SrCo2P2O8 (P-1)

The starting structure is Materials Project mp-18659.

VASP relaxed the atoms and the lattice in PBE+U, with PBE PAW potentials (O, P, Co, Sr_sv), a 520 eV cutoff, Gaussian smearing of 0.05 eV, U = 3.32 eV on Co d and 5×3×3 k-points along the computed cell's own vectors. r2SCAN was run once at that geometry, with no U, from the same starting spins. The spins are collinear and spin–orbit coupling is left out, so no moment has an orbital part. An atom's moment is the part within a sphere round it, so the atoms' moments needn't add up to the cell's. In a test, such moments on V to Ni lay typically 0.2 to 0.4 μB from measured ordered moments. In a test, a search of spin orders like the one below ended with antiparallel spins for three in four known antiferromagnets, and with parallel ones for seven in eight ferromagnets.

Computing times, on virtual CPUs of a shared server
Method | k-points | Work | Runs | Total CPU time
PBE+U (VASP) | 5×3×3 | 1 cell of 26 atoms, relaxed | 7 | 13 h
r2SCAN (VASP) | 5×3×3 | 1 cell of 26 atoms, fixed geometry | 1 | 2.7 h
A total includes any relaxation, mostly from another method's geometry, and further runs for band edges, spin states, other properties or references, whose cells and meshes can differ.

The PBE+U formation energy is against the pure elements, each relaxed by the same method but with no U on Co. It includes the fitted corrections of Wang et al. (2021) that the Materials Project uses: −0.687 eV for each O and −1.638 eV for each Co. In a test on known compounds, such values lay typically 0.05 eV per atom from measured enthalpies, and over 0.18 in one case of ten. It doesn't show whether the crystal is stable against other compounds.

The crystal is triclinic (P-1). Its 26-atom cell in JSON:
{"lattice_angstrom": [[5.0786, 0.0059, 0.0046], [-0.4405, 8.7178, 0.0162], [-2.0924, -3.9126, 8.2906]], "species": ["O", "O", "O", "O", "O", "O", "O", "O", "O", "O", "O", "O", "O", "O", "O", "O", "P", "P", "P", "P", "Co", "Co", "Co", "Co", "Sr", "Sr"], "fractional": [[0.9831, 0.8788, 0.2859], [0.0169, 0.1212, 0.7141], [0.975, 0.5651, 0.1798], [0.025, 0.4349, 0.8202], [0.5861, 0.7024, 0.3003], [0.4139, 0.2976, 0.6997], [0.0754, 0.7335, 0.4745], [0.9246, 0.2665, 0.5255], [0.5763, 0.6326, 0.6374], [0.4237, 0.3674, 0.3626], [0.9981, 0.1665, 0.1632], [0.0019, 0.8335, 0.8368], [0.4481, 0.0592, 0.2062], [0.6367, 0.7421, 0.9394], [0.3633, 0.2579, 0.0606], [0.5519, 0.9408, 0.7938], [0.8945, 0.719, 0.3074], [0.1055, 0.281, 0.6926], [0.6874, 0.7895, 0.8077], [0.3126, 0.2105, 0.1923], [0.8455, 0.0873, 0.2996], [0.3865, 0.6074, 0.4128], [0.6135, 0.3926, 0.5872], [0.1545, 0.9127, 0.7004], [0.2247, 0.735, 0.0501], [0.7753, 0.265, 0.9499]]}

Spin moments in μB, in the same order of atoms:
PBE+U: 0.04 −0.03 0.02 0.02 0.04 0.04 0.01 0.06 0.07 0.08 0.05 −0.04 0.04 0.00 0.01 −0.03 0.00 0.00 0.00 0.01 2.72 2.72 2.73 −2.72 0.00 0.00
r2SCAN: 0.05 −0.04 0.02 0.02 0.05 0.05 0.01 0.08 0.10 0.10 0.06 −0.05 0.05 0.00 0.01 −0.04 0.00 0.00 0.00 0.00 2.68 2.68 2.68 −2.67 0.00 0.00

Property | Method and value
Net spin moment of the 26-atom cell | PBE+U gives 6.00 μB, r2SCAN gives 6.00 μB
Formation energy | PBE+U gives −2.588 eV/atom
Volume | PBE+U gives 14.13 Å³ per atom

In PBE+U the state given has antiparallel spins that don't cancel, and a gap at the computed k-points. Its spins started with sizes of 4 μB on Co. The crystal was first relaxed from a start with parallel spins, and two other patterns of signs were then tried at that geometry. The lower lay 2 meV per atom of Co below the first state, so it was relaxed in its turn and is the one given. The first had parallel spins, with a net moment of 12.00 μB for this cell. So small a difference leaves the true order open. The relaxation kept the symmetry of the atoms and their starting spins. Any distortions of under 0.02 Å were then averaged out.